Relaxed structures: PbPTe3

In a sheet of PbPTe3, every Te atom was replaced by S or Se. Each began in the structure of PbPTe3, and the atoms and the in-plane lattice relaxed within its symmetry.

A sheet of PbPTe3, relaxed in PBEsol (VASP):
10
Lattice="7.3224 0 0 -3.6612 6.3414 0 0 0 16.9397" pbc="T T F"
Te 5.343 0.411 6.643
Te 1.346 1.509 6.643
Te 4.295 4.421 6.643
P 3.661 2.114 7.34
Pb 0 4.228 7.857
Pb 0 0 9.083
P 3.661 2.114 9.6
Te -1.346 2.719 10.297
Te 1.98 3.817 10.297
Te -0.634 6.148 10.297

A sheet of PbPTe3, relaxed in BLYP (SIESTA):
10
Lattice="7.7085 0 0 -3.8543 6.6758 0 0 0 16.9397" pbc="T T F"
Te 5.451 0.39 6.506
Te 1.467 1.76 6.506
Te 4.645 4.526 6.506
P 3.854 2.225 7.282
Pb 0 4.451 8.021
Pb 0 0 8.918
P 3.854 2.225 9.657
Te -1.467 2.69 10.434
Te 2.258 4.06 10.434
Te -0.791 6.601 10.434

A sheet of PbPS3, relaxed in PBEsol (VASP):
10
Lattice="6.5686 0 0 -3.2843 5.6886 0 0 0 16.2731" pbc="T T F"
S 4.656 0.503 6.46
S 1.392 1.404 6.46
S 3.805 3.781 6.46
P 3.284 1.896 7.023
Pb 0 3.792 7.583
Pb 0 0 8.69
P 3.284 1.896 9.25
S 2.764 0.011 9.813
S 5.177 2.388 9.813
S 1.912 3.289 9.813

A sheet of PbPS3, relaxed in r2SCAN (VASP):
10
Lattice="6.663 0 0 -3.3315 5.7704 0 0 0 16.2731" pbc="T T F"
S 4.671 0.514 6.451
S 1.441 1.468 6.451
S 3.883 3.788 6.451
P 3.332 1.923 7.022
Pb 0 3.847 7.611
Pb 0 0 8.663
P 3.332 1.923 9.251
S 2.78 0.059 9.822
S 5.222 2.378 9.822
S 1.992 3.333 9.822

A sheet of PbPSe3, relaxed in PBEsol (VASP):
10
Lattice="6.8478 0 0 -3.4239 5.9304 0 0 0 16.4438" pbc="T T F"
Se 4.904 0.459 6.472
Se 1.37 1.454 6.472
Se 3.998 4.017 6.472
P 3.424 1.977 7.096
Pb 0 3.954 7.664
Pb 0 0 8.779
P 3.424 1.977 9.347
Se -1.37 2.5 9.972
Se 1.944 3.495 9.972
Se -0.574 5.867 9.972

A sheet of PbPSe3, relaxed in r2SCAN (VASP):
10
Lattice="6.9664 0 0 -3.4832 6.0331 0 0 0 16.4438" pbc="T T F"
Se 4.899 0.462 6.451
Se 1.434 1.56 6.451
Se 4.117 4.011 6.451
P 3.483 2.011 7.095
Pb 0 4.022 7.738
Pb 0 0 8.706
P 3.483 2.011 9.348
Se 2.849 0.011 9.993
Se 5.533 2.462 9.993
Se 2.068 3.56 9.993

A sheet of PbPSe3, relaxed in BLYP (SIESTA):
10
Lattice="7.2428 0 0 -3.6214 6.2724 0 0 0 16.4438" pbc="T T F"
Se 4.968 0.391 6.357
Se 1.476 1.775 6.357
Se 4.42 4.107 6.357
P 3.621 2.091 7.046
Pb 0 4.182 7.875
Pb 0 0 8.569
P 3.621 2.091 9.397
Se 2.822 0.075 10.087
Se 5.767 2.407 10.087
Se 2.275 3.791 10.087

A sheet of PbPSe3, held on the lattice of PbPTe3, relaxed in PBEsol (VASP):
10
Lattice="7.3227 0 0 -3.6614 6.3416 0 0 0 16.9397" pbc="T T F"
Se 4.881 0.372 6.735
Se 1.544 1.929 6.735
Se 4.56 4.04 6.735
P 3.661 2.114 7.356
Pb 0 4.228 8.296
Pb 0 0 8.643
P 3.661 2.114 9.583
Se 2.763 0.187 10.205
Se 5.779 2.299 10.205
Se 2.442 3.855 10.205

A sheet of PbPSe3, held on the lattice of PbPTe3, relaxed in r2SCAN (VASP) (doubtful):
10
Lattice="7.4623 0 0 -3.7311 6.4625 0 0 0 16.9397" pbc="T T F"
Se 4.796 0.324 6.73
Se 1.614 2.148 6.73
Se 4.784 3.991 6.73
P 3.731 2.154 7.357
Pb 0 0 8.472
Pb 0 4.308 8.468
P 3.731 2.154 9.583
Se 2.678 0.317 10.21
Se 5.848 2.161 10.21
Se 2.667 3.984 10.21
